Relaxed structures: MoNi3

The crystal structure of MoNi3 was changed from Pmmn to Pm-3n, Pmmm or P63/mmc. The composition was held, and the atoms and the lattice relaxed within each structure's symmetry.

MoNi3 (Pmmn), relaxed in GAM (VASP):
{"group": "Pmmn", "origin": 2, "cell": {"a": 4.221, "b": 5.033, "c": 4.47}, "sites": [["Mo", "2a", 0.25, 0.25, 0.1526], ["Ni", "2b", 0.25, 0.75, 0.169], ["Ni", "4e", 0.25, 0.5011, 0.6594]]}

MoNi3 (Pmmn), relaxed in optB88-vdW (SIESTA):
{"group": "Pmmn", "origin": 2, "cell": {"a": 4.239, "b": 5.029, "c": 4.465}, "sites": [["Mo", "2a", 0.25, 0.25, 0.1548], ["Ni", "2b", 0.25, 0.75, 0.1642], ["Ni", "4e", 0.25, 0.5019, 0.6596]]}

MoNi3 (Pm-3n), unstable to distortion according to a learned potential, relaxed in PBEsol (our DFT code):
{"group": "Pm-3n", "cell": {"a": 4.533}, "sites": [["Mo", "2a", 0, 0, 0], ["Ni", "6c", 0, 0.5, 0.25]]}

MoNi3 (Pm-3n), unstable to distortion according to a learned potential, relaxed in GAM (VASP):
{"group": "Pm-3n", "cell": {"a": 4.588}, "sites": [["Mo", "2a", 0, 0, 0], ["Ni", "6c", 0, 0.5, 0.25]]}

MoNi3 (Pm-3n), unstable to distortion according to a learned potential, relaxed in HSE06 (our DFT code):
{"group": "Pm-3n", "cell": {"a": 4.529}, "sites": [["Mo", "2a", 0, 0, 0], ["Ni", "6c", 0, 0.5, 0.25]]}

MoNi3 (Pm-3n), unstable to distortion according to a learned potential, relaxed in optB88-vdW (SIESTA):
{"group": "Pm-3n", "cell": {"a": 4.593}, "sites": [["Mo", "2a", 0, 0, 0], ["Ni", "6c", 0, 0.5, 0.25]]}

MoNi3 (Pmmm), relaxed in PBEsol (our DFT code):
{"group": "Pmmm", "cell": {"a": 2.57, "b": 3.596, "c": 4.999}, "sites": [["Mo", "1a", 0, 0, 0], ["Ni", "1c", 0, 0, 0.5], ["Ni", "2t", 0.5, 0.5, 0.2577]]}

MoNi3 (Pmmm), relaxed in GAM (VASP):
{"group": "Pmmm", "cell": {"a": 2.605, "b": 3.625, "c": 5.103}, "sites": [["Mo", "1a", 0, 0, 0], ["Ni", "1c", 0, 0, 0.5], ["Ni", "2t", 0.5, 0.5, 0.2575]]}

MoNi3 (Pmmm), relaxed in HSE06 (our DFT code):
{"group": "Pmmm", "cell": {"a": 2.592, "b": 3.601, "c": 4.961}, "sites": [["Mo", "1a", 0, 0, 0], ["Ni", "1c", 0, 0, 0.5], ["Ni", "2t", 0.5, 0.5, 0.2564]]}

MoNi3 (Pmmm), relaxed in optB88-vdW (SIESTA):
{"group": "Pmmm", "cell": {"a": 2.611, "b": 3.638, "c": 5.064}, "sites": [["Mo", "1a", 0, 0, 0], ["Ni", "1c", 0, 0, 0.5], ["Ni", "2t", 0.5, 0.5, 0.2574]]}

MoNi3 (P63/mmc), relaxed in GAM (VASP):
{"group": "P6_3/mmc", "cell": {"a": 5.094, "c": 4.244}, "sites": [["Mo", "2c", "1/3", "2/3", 0.25], ["Ni", "6h", 0.1664, 0.3327, 0.75]]}

MoNi3 (P63/mmc), relaxed in HSE06 (our DFT code):
{"group": "P6_3/mmc", "cell": {"a": 5.001, "c": 4.239}, "sites": [["Mo", "2c", "1/3", "2/3", 0.25], ["Ni", "6h", 0.1677, 0.3354, 0.75]]}

MoNi3 (P63/mmc), relaxed in optB88-vdW (SIESTA):
{"group": "P6_3/mmc", "cell": {"a": 5.083, "c": 4.274}, "sites": [["Mo", "2c", "1/3", "2/3", 0.25], ["Ni", "6h", 0.167, 0.334, 0.75]]}
